Crystal record: Mn3P2O8 (P21/c)

The starting structure is Materials Project mp-558631.

VASP relaxed the atoms and the lattice in PBE+U, with PBE PAW potentials (O, P, Mn_pv), a 520 eV cutoff, Gaussian smearing of 0.05 eV, U = 3.9 eV on Mn d and 5×4×3 k-points along the computed cell's own vectors. r2SCAN was run once at that geometry, with no U, from the same starting spins. The spins are collinear and spin–orbit coupling is left out, so no moment has an orbital part. An atom's moment is the part within a sphere round it, so the atoms' moments needn't add up to the cell's. In a test, such moments on V to Ni lay typically 0.2 to 0.4 μB from measured ordered moments. In a test, a search of spin orders like the one below ended with antiparallel spins for three in four known antiferromagnets, and with parallel ones for seven in eight ferromagnets.

Computing times, on virtual CPUs of a shared Intel Xeon server
Method | k-points | Work | Runs | Total CPU time
PBE+U (VASP) | 5×4×3 | 1 cell of 26 atoms, relaxed | 6 | 3.7 h
r2SCAN (VASP) | 5×4×3 | 1 cell of 26 atoms, fixed geometry | 1 | 56 min
A total includes any relaxation, mostly from another method's geometry, and further runs for band edges, spin states, other properties or references, whose cells and meshes can differ.

The PBE+U formation energy is against the pure elements, each relaxed by the same method but with no U on Mn. It includes the fitted corrections of Wang et al. (2021) that the Materials Project uses: −0.687 eV for each O and −1.668 eV for each Mn. In a test on known compounds, such values lay typically 0.05 eV per atom from measured enthalpies, and over 0.18 in one case of ten. It doesn't show whether the crystal is stable against other compounds.

The crystal is monoclinic, P21/c (No. 14), with a = 5.314 Å, b = 6.775 Å, c = 10.126 Å, β = 116.4°. These and the sites are of the conventional cell, and the computed one has 26 atoms.

Element | Site | Position | Spin moment in PBE+U (μB) | Spin moment in r2SCAN (μB)
O | 4e | 0.1408, 0.3715, 0.3174 | 0.00 | 0.01
O | 4e | 0.2637, 0.0127, 0.1366 | 0.01 | 0.01
O | 4e | 0.6306, 0.2895, 0.1454 | 0.00 | 0.01
O | 4e | 0.1304, 0.6555, 0.0883 | 0.03 | 0.05
P | 4e | 0.1567, 0.8322, 0.1922 | 0.01 | 0.01
Mn | 4e | 0.2137, 0.3417, 0.1281 | 4.64 | 4.57
Mn | 2b | 1/2, 0, 0 | −4.66 | −4.59

Property | Method and value
Net spin moment of the 26-atom cell | PBE+U gives 10.00 μB, r2SCAN gives 10.00 μB
Formation energy | PBE+U gives −2.547 eV/atom
Volume | PBE+U gives 12.55 Å³ per atom

In PBE+U the state given has antiparallel spins that don't cancel, and a gap at the computed k-points. Its spins started with sizes of 5 μB on Mn. The crystal was first relaxed from a start with parallel spins, and two other patterns of signs were then tried at that geometry. The lower lay 11 meV per atom of Mn below the first state, so it was relaxed in its turn and is the one given. The first had parallel spins, with a net moment of 30.00 μB for this cell. An order that wasn't tried may lie lower. The relaxation kept the symmetry of the atoms and their starting spins. Any distortions of under 0.02 Å were then averaged out.